Crystal record: HfTiV2Si4 (Pmmm)

The starting structure is that of TiSi (Pmm2), with 1/2 of the Ti replaced by V and 1/4 of the Ti replaced by Hf in one ordered arrangement.

Method
We optimised the atoms and lattice with plane-wave PBEsol in Quantum ESPRESSO, keeping the symmetry. For comparison we relaxed it with the machine-learned potential PET-MAD-S 1.6.

Computing times, on virtual CPUs of a shared server
Method | k-points | One run
PBEsol (Quantum ESPRESSO) | 10×5×9 | 2.9 min on 8 CPUs
r2SCAN (GPAW) | 10×5×9 | not given
PET-MAD-S 1.6 | n/a | under 1 s on 1 CPU
One run is the wall time to compute the 8-atom cell from scratch, at fixed geometry with those k-points, plus any analysis of its bands, orbitals and charges, which differs between methods.

A machine-learned potential finds that this structure, once disturbed, distorts and gains at least 144 meV per atom. The density of states is a broadened average over interpolated bands, and can be 20% or more from the value at the Fermi level itself.

Structure
The crystal is orthorhombic (Pmmm). Its primitive cell in extended XYZ format, in Å:
8
Lattice="3.5227 0 0 0 7.4487 0 0 0 4.2879" pbc="T T T"
Si 0 5.474 2.362
Si 0 1.974 2.362
Si 1.761 2.007 0.218
Si 1.761 5.441 0.218
Ti 1.761 0 2.362
V 0 3.724 0.218
V 1.761 3.724 2.362
Hf 0 0 0.218

Properties
Property | PBEsol | PET-MAD-S 1.6
Formation energy (eV/atom) | −0.433 | −0.329
Volume per atom (Å³) | 14.06 | 14.27
Bulk modulus (GPa) | n/a | 137
Density of states at E_F (states/eV per atom) | 0.58 | n/a

It has no band gap in PBEsol.

Stability
At 0 K, PET-MAD-S 1.6 finds it unstable, with imaginary vibration at the zone centre (down to 70i cm⁻¹).